Relaxed structures: ZrNi2As2

In ZrNi2As2, every Zr atom was replaced by Li or Hf. Each began in the structure of ZrNi2As2, and the atoms and the lattice relaxed within its symmetry.

ZrNi2As2 (I4/mmm), relaxed in AM05 (VASP):
{"group": "I4/mmm", "cell": {"a": 3.684, "c": 10.764}, "sites": [["As", "4e", 0, 0, 0.3791], ["Ni", "4d", 0, 0.5, 0.25], ["Zr", "2a", 0, 0, 0]]}

ZrNi2As2 (I4/mmm), relaxed in LDA (SIESTA):
{"group": "I4/mmm", "cell": {"a": 3.664, "c": 10.826}, "sites": [["As", "4e", 0, 0, 0.3794], ["Ni", "4d", 0, 0.5, 0.25], ["Zr", "2a", 0, 0, 0]]}

LiNi2As2 (I4/mmm), relaxed in PBEsol (GPAW):
{"group": "I4/mmm", "cell": {"a": 3.9, "c": 9.889}, "sites": [["As", "4e", 0, 0, 0.3754], ["Li", "2a", 0, 0, 0], ["Ni", "4d", 0, 0.5, 0.25]]}

LiNi2As2 (I4/mmm), relaxed in AM05 (VASP):
{"group": "I4/mmm", "cell": {"a": 3.892, "c": 9.877}, "sites": [["As", "4e", 0, 0, 0.3754], ["Li", "2a", 0, 0, 0], ["Ni", "4d", 0, 0.5, 0.25]]}

LiNi2As2 (I4/mmm), relaxed in LDA (SIESTA):
{"group": "I4/mmm", "cell": {"a": 3.866, "c": 9.873}, "sites": [["As", "4e", 0, 0, 0.3757], ["Li", "2a", 0, 0, 0], ["Ni", "4d", 0, 0.5, 0.25]]}

HfNi2As2 (I4/mmm), unstable to distortion according to a learned potential, relaxed in PBEsol (GPAW):
{"group": "I4/mmm", "cell": {"a": 3.631, "c": 11.085}, "sites": [["As", "4e", 0, 0, 0.3809], ["Hf", "2a", 0, 0, 0], ["Ni", "4d", 0, 0.5, 0.25]]}

HfNi2As2 (I4/mmm), unstable to distortion according to a learned potential, relaxed in AM05 (VASP):
{"group": "I4/mmm", "cell": {"a": 3.628, "c": 10.987}, "sites": [["As", "4e", 0, 0, 0.3809], ["Hf", "2a", 0, 0, 0], ["Ni", "4d", 0, 0.5, 0.25]]}

HfNi2As2 (I4/mmm), unstable to distortion according to a learned potential, relaxed in LDA (SIESTA):
{"group": "I4/mmm", "cell": {"a": 3.592, "c": 11.092}, "sites": [["As", "4e", 0, 0, 0.3815], ["Hf", "2a", 0, 0, 0], ["Ni", "4d", 0, 0.5, 0.25]]}
